Trigonal Pd6Ga6AlCd2 from first principles

Pd6Ga6AlCd2 was modelled from Pd2Ga2Al (P-3m1) by replacing 66.7% of the Al by Cd in an ordered pattern.

The geometry is from r2SCAN (VASP, 450 eV cutoff) under symmetry constraints. Values from the machine-learned potential MACE-MPA-0 and optPBE-vdW (VASP) follow a separate relaxation.

Computing times, on virtual CPUs of a shared AMD EPYC server
Method | k-points | One run
r2SCAN (VASP) | 5×5×5 | not given
r2SCAN (GPAW) | 5×5×5 | 7.7 min on 8 CPUs
optPBE-vdW (VASP) | 5×5×5 | not given
MACE-MPA-0 | n/a | under 1 s on 1 CPU
One run is the wall time to compute the 15-atom cell from scratch, at fixed geometry with those k-points, plus any analysis of its bands, orbitals and charges, which differs between methods.

In a related crystal, the density of states within 0.4 eV of E_F still moved on a denser k-mesh. optPBE-vdW is a nonlocal van der Waals functional whose exchange was fitted to molecular dimers. The density of states is a broadened average over interpolated bands, and can be 20% or more from the value at the Fermi level itself.

{"space_group": "R-3 (No. 148, hexagonal axes)", "abc_angstrom": [7.605, 7.605, 15.362], "angles": [90, 90, 120], "sites": [["Al", "3a", 0, 0, 0], ["Cd", "6c", 0, 0, 0.3306], ["Ga", "18f", 0.3352, 0.0012, 0.2161], ["Pd", "18f", 0.0026, 0.318, 0.054]]}

At 0 K, MACE-MPA-0 finds no imaginary vibration at the zone centre.

Formation energy (eV/atom): r2SCAN gives −0.507, MACE-MPA-0 gives −0.502, optPBE-vdW gives −0.456
Volume per atom (Å³): r2SCAN gives 17.10, MACE-MPA-0 gives 17.71, optPBE-vdW gives 17.91
Bulk modulus (GPa): MACE-MPA-0 gives 92
Density of states within 0.4 eV of E_F (states/eV per atom): r2SCAN gives 0.32, optPBE-vdW gives 0.37

It has no band gap in r2SCAN.